Relaxed structures: BeTi

In BeTi, a fraction x of the Be atoms was replaced by Ga. Every composition used one cell of 6 atoms with 3 of these sites, and the atoms and the lattice relaxed.

BeTi (R-3m), relaxed in r2SCAN (VASP):
{"group": "R-3m", "cell": {"a": 4.143, "c": 5.073}, "sites": [["Be", "3a", 0, 0, 0], ["Ti", "3b", 0, 0, 0.5]]}

BeTi (R-3m), relaxed in PBEsol (GPAW):
{"group": "R-3m", "cell": {"a": 4.114, "c": 5.037}, "sites": [["Be", "3a", 0, 0, 0], ["Ti", "3b", 0, 0, 0.5]]}

BeGa2Ti3 (P-3m1), unstable to distortion according to a learned potential, relaxed in PBEsol (GPAW):
{"group": "P-3m1", "cell": {"a": 4.332, "c": 5.324}, "sites": [["Be", "1a", 0, 0, 0], ["Ga", "2d", "1/3", "2/3", 0.674], ["Ti", "1b", 0, 0, 0.5], ["Ti", "2d", "1/3", "2/3", 0.1633]]}

GaTi (R-3m), relaxed in r2SCAN (VASP):
{"group": "R-3m", "cell": {"a": 4.456, "c": 5.46}, "sites": [["Ga", "3a", 0, 0, 0], ["Ti", "3b", 0, 0, 0.5]]}

GaTi (R-3m), relaxed in PBEsol (GPAW):
{"group": "R-3m", "cell": {"a": 4.43, "c": 5.423}, "sites": [["Ga", "3a", 0, 0, 0], ["Ti", "3b", 0, 0, 0.5]]}
